Orthorhombic Ca2Mn3AgGe4 from first principles

This crystal was modelled from CaAg2Ge2 (I4/mmm) by replacing 75% of the Ag by Mn in an ordered pattern.

How was it computed?
The geometry is from r2SCAN (500 eV cutoff) under symmetry constraints. Values from the hybrid HSE06 and the machine-learned potential SevenNet-l3i5 follow a separate relaxation.

Computing times, on virtual CPUs of a shared Intel Xeon server
Method | k-points | One run
r2SCAN | 7×8×8 | 4.8 min on 6 CPUs
HSE06 | 7×8×8 | 4.7 min on 16 CPUs
SevenNet-l3i5 | n/a | 1.1 s on 1 CPU
PBEsol+DMFT (w2dynamics) | 6×6×6 | not given
One run is the wall time to compute the 10-atom cell from scratch, at fixed geometry with those k-points, plus any analysis of its bands, orbitals and charges, which differs between methods. DMFT's k-points and times are for primitive cells, which can have fewer atoms, and one run covers its bands and all the iterations of its loop.

r2SCAN tends to overstate a metal's moments. The formation energy's elemental references include antiferromagnetic fcc Mn. HSE06 tends to make a metal's bands too wide and its moments too large, so a GGA is often nearer to measurement. Bulk Ca2Mn3AgGe4 was computed with parallel spins. At its relaxed geometry under PBEsol, one antiparallel start ends about 70 meV per magnetic atom higher, and no other order was tried. That test may not hold for r2SCAN, which finds much larger moments.

Where are the atoms?
data_Ca2Mn3AgGe4
_symmetry_space_group_name_H-M 'C222'
_symmetry_Int_Tables_number 21
_cell_length_a 5.987
_cell_length_b 10.945
_cell_length_c 5.992
_cell_angle_alpha 90
_cell_angle_beta 90
_cell_angle_gamma 90
loop_
_atom_site_label
_atom_site_fract_x
_atom_site_fract_y
_atom_site_fract_z
Ca1 0.25 0.25 0.7439
Ge1 0.2581 0.1354 0.2399
Mn1 0 0.5 0
Ag1 0 0 0.5
Mn2 0 0 0
Mn3 0 0.5 0.5

What is known of its stability?
At 0 K, SevenNet-l3i5 finds no imaginary vibration in a supercell of 80 atoms.

What does the calculation predict?
Property | Method and value
Formation energy (eV/atom) | r2SCAN gives −0.419, HSE06 gives −0.387, SevenNet-l3i5 gives −0.344
Spin moment per atom (μB) | r2SCAN gives 1.21, HSE06 gives 1.34
Volume per atom (Å³) | r2SCAN gives 19.63, HSE06 gives 20.50, SevenNet-l3i5 gives 18.70
Bulk modulus (GPa) | SevenNet-l3i5 gives 60

It has no band gap in r2SCAN, and the states at the Fermi level are mainly Mn d and Ge p. It has none in HSE06 either. Dynamical mean-field theory (PBEsol+DMFT in w2dynamics; U = 6 eV and J = 0.76 eV on Mn d) describes the paramagnet at 600 K. Such results depend on U and J. The paramagnet is a bad metal, in which d electrons of Mn scatter too strongly to form quasiparticles, so it has no mass enhancement. It has unscreened d moments of up to 3.5 μB.